Relaxed structures: Ti4CSb2P

In Ti4CSb2P, one Sb atom in 8 was replaced by Ge, As or Pb. All runs used one cell of 32 atoms, in which the atoms and the lattice relaxed.

Ge substituting for Sb in Ti4CSb2P (P-3m1), 1 in 8, relaxed in r2SCAN (VASP):
{"group": "P3m1", "cell": {"a": 6.766, "c": 13.078}, "sites": [["C", "1c", "2/3", "1/3", 0.9978], ["C", "3d", 0.1663, 0.3326, 0.9992], ["Ge", "1a", 0, 0, 0.7587], ["P", "1c", "2/3", "1/3", 0.5038], ["P", "3d", 0.1663, 0.3325, 0.5004], ["Sb", "1b", "1/3", "2/3", 0.2413], ["Sb", "3d", 0.0017, 0.5009, 0.7594], ["Sb", "3d", 0.3342, 0.1671, 0.2408], ["Ti", "1a", 0, 0, 0.0807], ["Ti", "1a", 0, 0, 0.3948], ["Ti", "1b", "1/3", "2/3", 0.6049], ["Ti", "1b", "1/3", "2/3", 0.9193], ["Ti", "3d", 0.3269, 0.1634, 0.9166], ["Ti", "3d", 0.3281, 0.1641, 0.6081], ["Ti", "3d", 0.5006, 0.0012, 0.3952], ["Ti", "3d", 0.5007, 0.0014, 0.0799]]}

Ge substituting for Sb in Ti4CSb2P (P-3m1), 1 in 8, relaxed in PBEsol (VASP):
{"group": "P3m1", "cell": {"a": 6.66, "c": 13.107}, "sites": [["C", "1c", "2/3", "1/3", 0.9979], ["C", "3d", 0.1663, 0.3327, 0.9994], ["Ge", "1a", 0, 0, 0.7595], ["P", "1c", "2/3", "1/3", 0.5036], ["P", "3d", 0.1663, 0.3326, 0.5002], ["Sb", "1b", "1/3", "2/3", 0.2406], ["Sb", "3d", 0.0015, 0.5007, 0.76], ["Sb", "3d", 0.3341, 0.1671, 0.2402], ["Ti", "1a", 0, 0, 0.0799], ["Ti", "1a", 0, 0, 0.3947], ["Ti", "1b", "1/3", "2/3", 0.6045], ["Ti", "1b", "1/3", "2/3", 0.9203], ["Ti", "3d", 0.3278, 0.1639, 0.9179], ["Ti", "3d", 0.3284, 0.1642, 0.6074], ["Ti", "3d", 0.5007, 0.0013, 0.0792], ["Ti", "3d", 0.5007, 0.0014, 0.3953]]}

As substituting for Sb in Ti4CSb2P (P-3m1), 1 in 8, relaxed in r2SCAN (VASP):
{"group": "P3m1", "cell": {"a": 6.812, "c": 12.909}, "sites": [["As", "1a", 0, 0, 0.7576], ["C", "1c", "2/3", "1/3", 0.996], ["C", "3d", 0.1663, 0.3326, 0.9975], ["P", "1c", "2/3", "1/3", 0.507], ["P", "3d", 0.1665, 0.3329, 0.5017], ["Sb", "1b", "1/3", "2/3", 0.2408], ["Sb", "3d", 0.001, 0.5005, 0.7594], ["Sb", "3d", 0.3341, 0.1671, 0.2409], ["Ti", "1a", 0, 0, 0.0801], ["Ti", "1a", 0, 0, 0.3954], ["Ti", "1b", "1/3", "2/3", 0.6061], ["Ti", "1b", "1/3", "2/3", 0.9171], ["Ti", "3d", 0.3224, 0.1612, 0.6112], ["Ti", "3d", 0.3227, 0.1614, 0.9136], ["Ti", "3d", 0.5009, 0.0018, 0.0785], ["Ti", "3d", 0.5013, 0.0026, 0.3972]]}

As substituting for Sb in Ti4CSb2P (P-3m1), 1 in 8, relaxed in PBEsol (VASP):
{"group": "P3m1", "cell": {"a": 6.705, "c": 12.932}, "sites": [["As", "1a", 0, 0, 0.7584], ["C", "1c", "2/3", "1/3", 0.9955], ["C", "3d", 0.1663, 0.3327, 0.9976], ["P", "1c", "2/3", "1/3", 0.5072], ["P", "3d", 0.1664, 0.3329, 0.5017], ["Sb", "1b", "1/3", "2/3", 0.2401], ["Sb", "3d", 0.0011, 0.5006, 0.7599], ["Sb", "3d", 0.334, 0.167, 0.2403], ["Ti", "1a", 0, 0, 0.079], ["Ti", "1a", 0, 0, 0.3956], ["Ti", "1b", "1/3", "2/3", 0.6056], ["Ti", "1b", "1/3", "2/3", 0.9181], ["Ti", "3d", 0.3224, 0.1612, 0.6109], ["Ti", "3d", 0.3238, 0.1619, 0.9147], ["Ti", "3d", 0.5009, 0.0019, 0.0775], ["Ti", "3d", 0.5015, 0.0031, 0.3976]]}

Pb substituting for Sb in Ti4CSb2P (P-3m1), 1 in 8, relaxed in r2SCAN (VASP):
{"group": "P3m1", "cell": {"a": 6.788, "c": 13.228}, "sites": [["C", "1c", "2/3", "1/3", 0.0032], ["C", "3d", 0.1668, 0.3335, 0.002], ["P", "1c", "2/3", "1/3", 0.4955], ["P", "3d", 0.1667, 0.3333, 0.4982], ["Pb", "1a", 0, 0, 0.7601], ["Sb", "1b", "1/3", "2/3", 0.2415], ["Sb", "3d", 0.3333, 0.1667, 0.2411], ["Sb", "3d", 0.5007, 0.0014, 0.7588], ["Ti", "1a", 0, 0, 0.0819], ["Ti", "1a", 0, 0, 0.3937], ["Ti", "1b", "1/3", "2/3", 0.604], ["Ti", "1b", "1/3", "2/3", 0.9221], ["Ti", "3d", 0.0009, 0.5005, 0.0828], ["Ti", "3d", 0.0016, 0.5008, 0.3924], ["Ti", "3d", 0.3378, 0.1689, 0.9238], ["Ti", "3d", 0.3399, 0.1699, 0.6001]]}

Pb substituting for Sb in Ti4CSb2P (P-3m1), 1 in 8, relaxed in PBEsol (VASP):
{"group": "P3m1", "cell": {"a": 6.691, "c": 13.215}, "sites": [["C", "1c", "2/3", "1/3", 0.0033], ["C", "3d", 0.1668, 0.3335, 0.002], ["P", "1c", "2/3", "1/3", 0.4953], ["P", "3d", 0.1667, 0.3335, 0.4983], ["Pb", "1a", 0, 0, 0.7605], ["Sb", "1b", "1/3", "2/3", 0.2406], ["Sb", "3d", 0.3334, 0.1667, 0.2405], ["Sb", "3d", 0.5008, 0.0016, 0.7595], ["Ti", "1a", 0, 0, 0.0813], ["Ti", "1a", 0, 0, 0.3939], ["Ti", "1b", "1/3", "2/3", 0.6038], ["Ti", "1b", "1/3", "2/3", 0.9226], ["Ti", "3d", 0.001, 0.5005, 0.082], ["Ti", "3d", 0.0017, 0.5008, 0.3928], ["Ti", "3d", 0.3371, 0.1686, 0.9243], ["Ti", "3d", 0.3394, 0.1697, 0.6002]]}
